Crystal record: Pb4GeTe5 (I4)

The starting structure is a calculated one from the Alexandria database (agm006086401).

How was it computed?
Structure relaxed by HSE06 in our DFT code. Relaxed separately: r2SCAN (our DFT code) and the machine-learned potential PET-MAD-S 1.6.

Computing times, on virtual CPUs of a shared AMD EPYC server
Method | k-points | One run
HSE06 (our DFT code) | 5×5×5 | 77 s on 8 CPUs
r2SCAN (our DFT code) | 5×5×5 | 2.2 min on 1 CPU
r2SCAN+rVV10 (our DFT code) | 5×5×5 | 62 s on 1 CPU
HISS (our DFT code) | 3×3×3 | 1.6 min on 2 CPUs
PET-MAD-S 1.6 | n/a | under 1 s on 1 CPU
One run is the wall time to compute the 10-atom cell from scratch, at fixed geometry with those k-points, plus any analysis of its bands, orbitals and charges, which differs between methods. Semilocal runs correct the energies, forces and stresses of HISS (our DFT code) for a coarse k-mesh, and a single run's time leaves them out.

Spin-orbit coupling is left out of the properties listed below, though the crystal holds Pb and Te.

Where are the atoms?
The crystal is tetragonal (I4). Its primitive cell in extended XYZ format, in Å:
10
Lattice="-5.0698 5.0698 3.249 5.0698 -5.0698 3.249 5.0698 5.0698 -3.249" pbc="T T T"
Ge 0 0 3.432
Te 0 0 6.193
Te 2.893 0.987 3.15
Te 6.056 2.177 -0.099
Te 2.177 4.083 -0.099
Te -0.987 2.893 3.15
Pb 3.065 0.972 0.012
Pb 0.972 7.075 0.012
Pb 2.005 4.098 3.261
Pb 4.098 -2.005 3.261

Ge has 5 Te at 2.76 to 3.07 Å.

What does the calculation predict?
Property | HSE06 | r2SCAN | PET-MAD-S 1.6
Band gap (eV) | 1.27 | 1.17 | n/a
Formation energy (eV/atom) | −0.368 | −0.395 | −0.406
Volume per atom (Å³) | 33.40 | 33.70 | 33.85
Harmonic-mean electron mass (m_e) | n/a | 0.294 | n/a
Highest TO phonon at Γ (cm⁻¹) | n/a | n/a | 142

In HSE06 the gap is direct. PBEsol in our DFT code disagrees on the band gap, giving 0.71 eV. LDA in the program VASP disagrees on the band gap, giving 0.81 eV.

What is known of its stability?
The polar vibrations of monochalcogenides of Ge, Sn or Pb are sensitive to the pseudopotential, the basis and, with a narrow gap or none, the k-mesh. Under one functional, two programs can differ on them by tens of cm⁻¹, and even on whether the cell is stable, so a difference between methods needn't come from the functional. At 0 K, PBEsol in our DFT code finds no imaginary vibration at the zone centre, though PET-MAD-S 1.6 finds it unstable, with imaginary vibration at the zone centre (down to 27i cm⁻¹).